Relaxed structures: TaInSe2

Films of TaInSe2 with (11-20) faces were cut to different thicknesses. Each has the bulk's composition, and bare surfaces. Indices refer to the conventional cell of the ordered crystal (P-6m2). The in-plane lattice was held at the bulk's, and all atoms relaxed.

The (11-20) surface of TaInSe2 (P-6m2), 5.1 Å film, relaxed in PBEsol (VASP):
12
Lattice="9.2411 0 0 0 5.8732 0 0 0 16.3909" pbc="T T F"
Se 2.889 1.194 6.287
Se 6.352 1.194 6.287
In 0 0.305 6.703
Ta 4.621 5.373 6.884
Ta 4.621 2.008 8.195
In 0 3.258 8.195
Se 2.861 3.984 8.195
Se 6.38 3.984 8.195
Ta 4.621 5.373 9.507
In 0 0.305 9.688
Se 2.889 1.194 10.104
Se 6.352 1.194 10.104

The (11-20) surface of TaInSe2 (P-6m2), 6.8 Å film, relaxed in PBEsol (VASP):
16
Lattice="9.2411 0 0 0 5.8732 0 0 0 18.0863" pbc="T T F"
Se 2.817 1.011 6.381
Se 6.424 1.011 6.381
Ta 4.621 5.286 6.908
In 0 0.825 7.454
In 0 3.765 7.455
Se 2.905 3.864 8.135
Se 6.336 3.864 8.135
Ta 4.621 1.91 8.211
Ta 4.621 4.847 9.875
Se 2.905 0.927 9.951
Se 6.336 0.927 9.951
In 0 0.828 10.631
In 0 3.762 10.632
Ta 4.621 2.349 11.178
Se 2.817 3.947 11.706
Se 6.424 3.947 11.706

The (11-20) surface of TaInSe2 (P-6m2), 8.5 Å film, relaxed in PBEsol (VASP):
20
Lattice="9.2411 0 0 0 5.8732 0 0 0 19.7818" pbc="T T F"
Se 2.834 1.145 6.268
Se 6.407 1.145 6.268
Ta 4.621 5.464 6.873
In 0 0.585 6.994
Se 2.949 3.982 8.146
Se 6.292 3.982 8.146
Ta 4.621 1.989 8.235
In 0 3.405 8.307
In 0 0.212 9.891
Se 2.878 1.109 9.891
Se 6.363 1.109 9.891
Ta 4.621 5.075 9.891
Ta 4.621 1.989 11.547
In 0 3.405 11.475
Se 2.949 3.982 11.636
Se 6.292 3.982 11.636
In 0 0.585 12.788
Ta 4.621 5.464 12.909
Se 2.834 1.145 13.514
Se 6.407 1.145 13.514

The (11-20) surface of TaInSe2 (P-6m2), 10.2 Å film, relaxed in PBEsol (VASP):
24
Lattice="9.2411 0 0 0 5.8732 0 0 0 21.4772" pbc="T T F"
Se 2.761 0.992 6.388
Se 6.48 0.992 6.388
Ta 4.621 5.352 6.854
In 0 0.599 7.613
In 0 3.549 7.907
Se 2.954 3.829 8.085
Se 6.287 3.829 8.085
Ta 4.621 1.842 8.217
Ta 4.621 4.898 9.84
Se 2.934 0.971 9.958
Se 6.307 0.971 9.958
In 0 1.54 10.616
In 0 4.477 10.861
Se 2.934 3.908 11.519
Se 6.307 3.908 11.519
Ta 4.621 1.962 11.637
Ta 4.621 4.779 13.26
Se 2.954 0.893 13.392
Se 6.287 0.893 13.392
In 0 0.612 13.57
In 0 3.536 13.864
Ta 4.621 2.415 14.623
Se 2.761 3.929 15.089
Se 6.48 3.929 15.089
